Relaxed structures: WB2

In WB2, every W atom was replaced by V, Cr, Mn or Re. Each began in the structure of WB2, and the atoms and the lattice relaxed within its symmetry.

WB2 (P63/mmc), relaxed in OFR2 (VASP):
{"group": "P6_3/mmc", "cell": {"a": 3.012, "c": 13.969}, "sites": [["B", "2b", 0, 0, 0.25], ["B", "2c", "1/3", "2/3", 0.25], ["B", "4f", "1/3", "2/3", 0.0235], ["W", "4f", "1/3", "2/3", 0.6355]]}

VB2 (P63/mmc), relaxed in OFR2 (VASP):
{"group": "P6_3/mmc", "cell": {"a": 2.936, "c": 13.324}, "sites": [["B", "2b", 0, 0, 0.25], ["B", "2c", "1/3", "2/3", 0.25], ["B", "4f", "1/3", "2/3", 0.0222], ["V", "4f", "1/3", "2/3", 0.6383]]}

VB2 (P63/mmc), relaxed in HSE06 (our DFT code):
{"group": "P6_3/mmc", "cell": {"a": 2.919, "c": 13.223}, "sites": [["B", "2b", 0, 0, 0.25], ["B", "2c", "1/3", "2/3", 0.25], ["B", "4f", "1/3", "2/3", 0.0221], ["V", "4f", "1/3", "2/3", 0.6384]]}

CrB2 (P63/mmc), relaxed in OFR2 (VASP):
{"group": "P6_3/mmc", "cell": {"a": 2.909, "c": 12.721}, "sites": [["B", "2b", 0, 0, 0.25], ["B", "2c", "1/3", "2/3", 0.25], ["B", "4f", "1/3", "2/3", 0.0255], ["Cr", "4f", "1/3", "2/3", 0.639]]}

CrB2 (P63/mmc), relaxed in HSE06 (our DFT code):
{"group": "P6_3/mmc", "cell": {"a": 2.887, "c": 12.597}, "sites": [["B", "2b", 0, 0, 0.25], ["B", "2c", "1/3", "2/3", 0.25], ["B", "4f", "1/3", "2/3", 0.0267], ["Cr", "4f", "1/3", "2/3", 0.6395]]}

MnB2 (P63/mmc), spin-polarized, relaxed in r2SCAN (our DFT code):
{"group": "P6_3/mmc", "cell": {"a": 2.931, "c": 12.731}, "sites": [["B", "2b", 0, 0, 0.25], ["B", "2c", "1/3", "2/3", 0.25], ["B", "4f", "1/3", "2/3", 0.0238], ["Mn", "4f", "1/3", "2/3", 0.6384]]}

MnB2 (P63/mmc), spin-polarized, relaxed in PBEsol (our DFT code):
{"group": "P6_3/mmc", "cell": {"a": 2.921, "c": 12.171}, "sites": [["B", "2b", 0, 0, 0.25], ["B", "2c", "1/3", "2/3", 0.25], ["B", "4f", "1/3", "2/3", 0.0269], ["Mn", "4f", "1/3", "2/3", 0.641]]}

MnB2 (P63/mmc), spin-polarized, relaxed in r2SCAN+rVV10 (our DFT code):
{"group": "P6_3/mmc", "cell": {"a": 2.927, "c": 12.697}, "sites": [["B", "2b", 0, 0, 0.25], ["B", "2c", "1/3", "2/3", 0.25], ["B", "4f", "1/3", "2/3", 0.0241], ["Mn", "4f", "1/3", "2/3", 0.6384]]}

MnB2 (P63/mmc), spin-polarized, relaxed in OFR2 (VASP) (doubtful):
{"group": "P6_3/mmc", "cell": {"a": 2.937, "c": 12.232}, "sites": [["B", "2b", 0, 0, 0.25], ["B", "2c", "1/3", "2/3", 0.25], ["B", "4f", "1/3", "2/3", 0.0265], ["Mn", "4f", "1/3", "2/3", 0.6411]]}

MnB2 (P63/mmc), spin-polarized, relaxed in HSE06 (our DFT code) (doubtful):
{"group": "P6_3/mmc", "cell": {"a": 2.953, "c": 13.573}, "sites": [["B", "2b", 0, 0, 0.25], ["B", "2c", "1/3", "2/3", 0.25], ["B", "4f", "1/3", "2/3", 0.0228], ["Mn", "4f", "1/3", "2/3", 0.6324]]}

ReB2 (P63/mmc), unstable to distortion according to a learned potential, relaxed in r2SCAN (our DFT code):
{"group": "P6_3/mmc", "cell": {"a": 2.97, "c": 13.951}, "sites": [["B", "2b", 0, 0, 0.25], ["B", "2c", "1/3", "2/3", 0.25], ["B", "4f", "1/3", "2/3", 0.0235], ["Re", "4f", "1/3", "2/3", 0.6304]]}

ReB2 (P63/mmc), unstable to distortion according to a learned potential, relaxed in r2SCAN+rVV10 (our DFT code):
{"group": "P6_3/mmc", "cell": {"a": 2.966, "c": 13.934}, "sites": [["B", "2b", 0, 0, 0.25], ["B", "2c", "1/3", "2/3", 0.25], ["B", "4f", "1/3", "2/3", 0.0235], ["Re", "4f", "1/3", "2/3", 0.6305]]}

ReB2 (P63/mmc), unstable to distortion according to a learned potential, relaxed in OFR2 (VASP):
{"group": "P6_3/mmc", "cell": {"a": 2.974, "c": 13.999}, "sites": [["B", "2b", 0, 0, 0.25], ["B", "2c", "1/3", "2/3", 0.25], ["B", "4f", "1/3", "2/3", 0.0239], ["Re", "4f", "1/3", "2/3", 0.63]]}

ReB2 (P63/mmc), unstable to distortion according to a learned potential, relaxed in HISS (our DFT code):
{"group": "P6_3/mmc", "cell": {"a": 2.948, "c": 13.828}, "sites": [["B", "2b", 0, 0, 0.25], ["B", "2c", "1/3", "2/3", 0.25], ["B", "4f", "1/3", "2/3", 0.0235], ["Re", "4f", "1/3", "2/3", 0.6309]]}

MnB2 (P63/mmc), held on the lattice of WB2, spin-polarized, relaxed in r2SCAN (our DFT code):
{"group": "P6_3/mmc", "cell": {"a": 3.01, "c": 13.969}, "sites": [["B", "2b", 0, 0, 0.25], ["B", "2c", "1/3", "2/3", 0.25], ["B", "4f", "1/3", "2/3", 0.0214], ["Mn", "4f", "1/3", "2/3", 0.6313]]}

MnB2 (P63/mmc), held on the lattice of WB2, spin-polarized, relaxed in PBEsol (our DFT code):
{"group": "P6_3/mmc", "cell": {"a": 3.0, "c": 13.944}, "sites": [["B", "2b", 0, 0, 0.25], ["B", "2c", "1/3", "2/3", 0.25], ["B", "4f", "1/3", "2/3", 0.0217], ["Mn", "4f", "1/3", "2/3", 0.6349]]}

MnB2 (P63/mmc), held on the lattice of WB2, spin-polarized, relaxed in r2SCAN+rVV10 (our DFT code):
{"group": "P6_3/mmc", "cell": {"a": 3.005, "c": 13.954}, "sites": [["B", "2b", 0, 0, 0.25], ["B", "2c", "1/3", "2/3", 0.25], ["B", "4f", "1/3", "2/3", 0.0216], ["Mn", "4f", "1/3", "2/3", 0.6314]]}

MnB2 (P63/mmc), held on the lattice of WB2, spin-polarized, relaxed in OFR2 (VASP):
{"group": "P6_3/mmc", "cell": {"a": 3.012, "c": 13.969}, "sites": [["B", "2b", 0, 0, 0.25], ["B", "2c", "1/3", "2/3", 0.25], ["B", "4f", "1/3", "2/3", 0.0226], ["Mn", "4f", "1/3", "2/3", 0.6317]]}

MnB2 (P63/mmc), held on the lattice of WB2, spin-polarized, relaxed in HSE06 (our DFT code):
{"group": "P6_3/mmc", "cell": {"a": 3.006, "c": 13.894}, "sites": [["B", "2b", 0, 0, 0.25], ["B", "2c", "1/3", "2/3", 0.25], ["B", "4f", "1/3", "2/3", 0.0207], ["Mn", "4f", "1/3", "2/3", 0.6325]]}
